Relaxed structures: Sr3Cd2P4

In Sr3Cd2P4, one P atom in 16 (8-fold site) was replaced by C, Si or Ge. All runs used one cell of 36 atoms, in which the atoms and the lattice relaxed.

C substituting for P (8-fold site) in Sr3Cd2P4 (C2/m), 1 in 16, spin-polarized, relaxed in r2SCAN:
36
Lattice="2.6449 -4.3416 -6.3578 2.633 4.3406 -6.362 13.4274 4.3196 6.3089" pbc="T T T"
Sr 6.045 0.004 -9.083
P 3.583 -2.174 -8.483
P 3.564 2.173 -8.483
P 7.872 2.207 -7.592
Cd 5.43 -2.189 -6.534
Cd 5.406 2.197 -6.537
Sr 2.646 -4.338 -6.358
Sr 2.643 -0.004 -6.361
Cd 7.912 -0.011 -6.207
Sr 10.603 2.369 -6.221
Cd 8.033 4.375 -5.986
P 5.429 -0.002 -5.082
P 13.462 2.135 -5.149
P 5.428 4.35 -5.047
P 9.743 -0.087 -4.266
C 9.641 3.979 -4.177
Sr 7.203 2.145 -3.678
Sr 15.306 4.314 -3.687
Sr 7.176 -2.139 -3.579
Sr 11.43 2.198 -2.812
Sr 11.47 6.454 -2.819
Sr 3.431 -0.003 -2.713
P 9.057 4.335 -2.5
P 8.965 0.026 -2.161
P 13.275 -0.031 -1.369
P 13.29 4.315 -1.367
P 5.26 2.13 -1.264
Cd 10.825 -0.019 -0.251
Cd 10.772 4.331 -0.307
Sr 8.07 2.253 -0.121
Cd 13.289 2.146 0.1
Cd 13.295 6.484 0.105
P 10.815 2.158 1.218
P 15.129 2.149 2.066
P 15.137 6.486 2.062
Sr 12.653 4.32 2.667

C substituting for P (8-fold site) in Sr3Cd2P4 (C2/m), 1 in 16, spin-polarized, relaxed in PBEsol:
36
Lattice="2.6054 -4.2807 -6.2801 2.5976 4.2828 -6.2848 13.2555 4.2663 6.2387" pbc="T T T"
Sr 5.957 0.006 -8.959
P 3.517 -2.142 -8.378
P 3.504 2.145 -8.377
P 7.772 2.188 -7.51
Cd 5.349 -2.157 -6.455
Cd 5.328 2.165 -6.454
Sr 2.606 -0.002 -6.285
Cd 7.815 -0.009 -6.133
Sr 10.47 2.344 -6.141
Cd 7.925 4.318 -5.904
P 13.286 2.118 -5.057
P 5.355 -0.003 -5.003
P 5.349 4.289 -4.969
P 9.63 -0.047 -4.221
C 9.51 3.985 -4.122
Sr 7.126 2.115 -3.64
Sr 15.111 4.265 -3.649
Sr 7.092 -2.121 -3.55
Sr 11.267 2.189 -2.762
Sr 11.296 6.351 -2.783
Sr 3.38 -0.002 -2.667
P 8.916 4.263 -2.433
P 8.846 0.012 -2.132
P 13.105 -0.024 -1.378
P 13.117 4.264 -1.361
P 5.191 2.101 -1.265
Cd 10.617 4.282 -0.289
Cd 10.69 -0.014 -0.248
Sr 7.954 2.18 -0.088
Sr 15.861 -0.011 -0.046
Cd 13.122 2.12 0.098
Cd 13.127 6.407 0.102
P 10.678 2.135 1.221
P 14.948 2.127 2.04
P 14.956 6.406 2.037
Sr 12.503 4.266 2.62

Si substituting for P (8-fold site) in Sr3Cd2P4 (C2/m), 1 in 16, spin-polarized, relaxed in r2SCAN:
36
Lattice="2.6424 -4.3438 -6.4264 2.6424 4.3438 -6.4264 13.5076 4.3438 6.4008" pbc="T T T"
Sr 6.056 0 -9.211
P 3.578 -2.172 -8.575
P 3.578 2.172 -8.575
P 7.888 2.175 -7.745
Cd 5.433 -2.182 -6.624
Cd 5.433 2.182 -6.624
Sr 10.72 2.153 -6.461
Sr 2.647 0 -6.427
Cd 7.91 0 -6.271
Cd 7.95 4.344 -6.204
P 5.44 0 -5.139
P 13.54 2.165 -5.148
P 5.408 4.344 -5.137
P 9.757 0 -4.278
Si 9.789 4.344 -4.278
Sr 7.211 -2.165 -3.672
Sr 7.211 2.165 -3.672
Sr 15.378 4.344 -3.678
Sr 3.427 0 -2.771
Sr 11.584 2.148 -2.774
Sr 11.584 6.54 -2.774
P 9.016 0 -2.168
P 9.024 4.344 -2.149
P 13.347 0 -1.311
P 5.246 2.168 -1.319
P 13.36 4.344 -1.328
Cd 10.862 0 -0.183
Cd 10.878 4.344 -0.204
Sr 16.146 0 -0.028
Sr 8.077 2.191 -0.035
Cd 13.365 2.181 0.174
Cd 13.365 6.507 0.174
P 10.898 2.179 1.279
P 15.21 2.176 2.122
P 15.21 6.512 2.122
Sr 12.736 4.344 2.756

Si substituting for P (8-fold site) in Sr3Cd2P4 (C2/m), 1 in 16, spin-polarized, relaxed in PBEsol:
36
Lattice="2.5947 -4.2909 -6.3403 2.5947 4.2909 -6.3403 13.329 4.2909 6.3418" pbc="T T T"
Sr 5.966 0 -9.066
P 3.502 -2.147 -8.458
P 3.502 2.147 -8.458
P 7.769 2.146 -7.657
Cd 5.345 -2.154 -6.527
Cd 5.345 2.154 -6.527
Sr 10.555 2.121 -6.356
Sr 2.599 0 -6.342
Cd 7.799 0 -6.179
Cd 7.841 4.291 -6.125
P 5.35 0 -5.05
P 5.323 4.291 -5.051
P 13.337 2.139 -5.038
P 9.624 0 -4.216
Si 9.674 4.291 -4.227
Sr 7.14 -2.144 -3.629
Sr 7.14 2.144 -3.629
Sr 15.15 4.291 -3.628
Sr 3.383 0 -2.711
Sr 11.384 2.124 -2.702
Sr 11.384 6.457 -2.702
P 8.868 0 -2.114
P 8.877 4.291 -2.093
P 13.16 0 -1.281
P 5.174 2.144 -1.317
P 13.175 4.291 -1.303
Cd 10.692 0 -0.159
Cd 10.711 4.291 -0.182
Sr 7.96 2.17 -0.015
Cd 13.181 2.156 0.19
Cd 13.181 6.426 0.19
P 10.743 2.152 1.302
P 15.013 2.15 2.118
P 15.013 6.432 2.118
Sr 12.549 4.291 2.723
Sr 13.325 4.291 6.338

Ge substituting for P (8-fold site) in Sr3Cd2P4 (C2/m), 1 in 16, spin-polarized, relaxed in r2SCAN:
36
Lattice="2.6392 -4.3433 -6.4351 2.6392 4.3433 -6.4351 13.5081 4.3433 6.4164" pbc="T T T"
Sr 6.063 0 -9.226
P 3.575 -2.172 -8.589
P 3.575 2.172 -8.589
P 7.881 2.168 -7.766
Cd 5.434 -2.18 -6.633
Cd 5.434 2.18 -6.633
Sr 10.712 2.142 -6.473
Sr 2.643 0 -6.435
Cd 7.904 0 -6.278
Cd 7.94 4.343 -6.239
P 5.435 0 -5.145
P 13.533 2.166 -5.141
P 5.406 4.343 -5.15
P 9.751 0 -4.278
Ge 9.844 4.343 -4.315
Sr 7.226 -2.172 -3.676
Sr 7.226 2.172 -3.676
Sr 15.359 4.343 -3.674
Sr 3.434 0 -2.776
Sr 11.572 2.143 -2.764
Sr 11.572 6.544 -2.764
P 9.013 0 -2.164
P 9.01 4.343 -2.116
P 13.345 0 -1.298
P 5.242 2.176 -1.331
P 13.356 4.343 -1.315
Cd 10.854 0 -0.17
Cd 10.867 4.343 -0.195
Sr 16.143 0 -0.021
Sr 8.073 2.201 -0.037
Cd 13.356 2.181 0.185
Cd 13.356 6.506 0.185
P 10.894 2.178 1.294
P 15.203 2.176 2.136
P 15.203 6.511 2.136
Sr 12.72 4.343 2.766

Ge substituting for P (8-fold site) in Sr3Cd2P4 (C2/m), 1 in 16, spin-polarized, relaxed in PBEsol:
36
Lattice="2.5926 -4.2946 -6.3501 2.5926 4.2946 -6.3501 13.3208 4.2946 6.3526" pbc="T T T"
Sr 5.963 0 -9.085
P 3.496 -2.148 -8.472
P 3.496 2.148 -8.472
P 7.761 2.142 -7.678
Cd 5.341 -2.154 -6.54
Cd 5.341 2.154 -6.54
Sr 2.596 0 -6.351
Sr 10.546 2.113 -6.374
Cd 7.791 0 -6.19
Cd 7.829 4.295 -6.161
P 5.347 0 -5.059
P 5.323 4.295 -5.064
P 13.325 2.143 -5.039
Ge 9.728 4.295 -4.258
P 9.619 0 -4.222
Sr 7.141 -2.15 -3.637
Sr 7.141 2.15 -3.637
Sr 15.134 4.295 -3.627
Sr 3.38 0 -2.72
Sr 11.378 2.116 -2.695
Sr 11.378 6.473 -2.695
P 8.862 0 -2.119
P 8.859 4.295 -2.066
P 13.151 0 -1.272
P 5.168 2.152 -1.328
P 13.163 4.295 -1.296
Cd 10.681 0 -0.151
Cd 10.699 4.295 -0.175
Sr 15.91 0 0
Sr 7.953 2.182 -0.024
Cd 13.169 2.159 0.199
Cd 13.169 6.431 0.199
P 10.732 2.152 1.311
P 15.003 2.152 2.125
P 15.003 6.437 2.125
Sr 12.537 4.295 2.732
